YRh2Bi2 (Pmmn)

The starting structure is a calculated one from the Alexandria database (agm005976321).

r2SCAN: meta-GGA DFT (our DFT code), gave the structure
HSE06: hybrid DFT (our DFT code), at the r2SCAN geometry
PBEsol: plane-wave DFT (our DFT code), relaxed for itself
PET-MAD-S 1.6: machine-learned potential, relaxed for itself

Computing times, on virtual CPUs of a shared AMD EPYC server
Method | k-points | One run
r2SCAN (our DFT code) | 7×6×3 | 65 s on 1 CPU
r2SCAN (VASP) | 7×6×3 | not given
PBEsol (our DFT code) | 7×6×3 | 34 s on 1 CPU
r2SCAN (our DFT code, second run) | 7×6×3 | 39 s on 1 CPU
TM (VASP) | 7×6×3 | not given
HSE06 (our DFT code) | 7×6×3 | 70 s on 6 CPUs
PET-MAD-S 1.6 | n/a | under 1 s on 1 CPU
One run is the wall time to compute the 10-atom cell from scratch, at fixed geometry with those k-points, plus any analysis of its bands, orbitals and charges, which differs between methods.

HSE06 tends to make a metal's bands too wide and its moments too large, so a GGA is often nearer to measurement. The density of states is a broadened average over interpolated bands, and can be 20% or more from the value at the Fermi level itself.

The crystal is orthorhombic (Pmmn). Its primitive cell in JSON:
{"lattice_angstrom": [[4.6222, 0.0, 0.0], [0.0, 4.8084, 0.0], [0.0, 0.0, 10.1003]], "species": ["Y", "Y", "Rh", "Rh", "Rh", "Rh", "Bi", "Bi", "Bi", "Bi"], "fractional": [[0.0, 0.0, 0.1753], [0.5, 0.5, 0.8247], [0.0, 0.5, 0.3281], [0.5, 0.0, 0.6719], [0.0, 0.5, 0.9925], [0.5, 0.0, 0.0075], [0.0, 0.0, 0.5005], [0.5, 0.5, 0.4995], [0.0, 0.0, 0.8372], [0.5, 0.5, 0.1628]]}

Property | Method and value
Formation energy (eV/atom) | r2SCAN gives −0.527, PBEsol gives −0.493, PET-MAD-S 1.6 gives −0.521
Volume per atom (Å³) | r2SCAN gives 22.45, PBEsol gives 21.92, PET-MAD-S 1.6 gives 22.52
Bulk modulus (GPa) | PET-MAD-S 1.6 gives 92
Density of states at E_F (states/eV per atom) | r2SCAN gives 0.57, HSE06 gives 0.44, PBEsol gives 0.59

It has no band gap in r2SCAN. It has none in HSE06 either.

At 0 K, PET-MAD-S 1.6 finds no imaginary vibration in a supercell of 40 atoms.